Relaxed structures: CdZrO2Br2

Hydrostatic pressure was applied to CdZrO2Br2. The atoms and the lattice relaxed at each pressure.

CdZrO2Br2 (P4mm), unstable to distortion according to a learned potential, relaxed in PBE+D3(BJ) (VASP):
{"group": "P4mm", "cell": {"a": 3.685, "c": 8.417}, "sites": [["Br", "1a", 0, 0, 0.3301], ["Br", "1b", 0.5, 0.5, 0.6668], ["Cd", "1b", 0.5, 0.5, 0.163], ["O", "2c", 0, 0.5, 0.9818], ["Zr", "1a", 0, 0, 0.8765]]}

CdZrO2Br2 (P4mm), at 1 GPa, relaxed in PBE+D3(BJ) (VASP):
{"group": "P4mm", "cell": {"a": 3.676, "c": 8.217}, "sites": [["Br", "1a", 0, 0, 0.3359], ["Br", "1b", 0.5, 0.5, 0.661], ["Cd", "1b", 0.5, 0.5, 0.1666], ["O", "2c", 0, 0.5, 0.9817], ["Zr", "1a", 0, 0, 0.8732]]}

CdZrO2Br2 (P4mm), at 2 GPa, relaxed in PBE+D3(BJ) (VASP):
{"group": "P4mm", "cell": {"a": 3.668, "c": 8.063}, "sites": [["Br", "1a", 0, 0, 0.34], ["Br", "1b", 0.5, 0.5, 0.6569], ["Cd", "1b", 0.5, 0.5, 0.1694], ["O", "2c", 0, 0.5, 0.9816], ["Zr", "1a", 0, 0, 0.8706]]}

CdZrO2Br2 (P4mm), at 4 GPa, relaxed in PBE+D3(BJ) (VASP):
{"group": "P4mm", "cell": {"a": 3.654, "c": 7.833}, "sites": [["Br", "1a", 0, 0, 0.3457], ["Br", "1b", 0.5, 0.5, 0.6515], ["Cd", "1b", 0.5, 0.5, 0.1735], ["O", "2c", 0, 0.5, 0.9815], ["Zr", "1a", 0, 0, 0.8664]]}
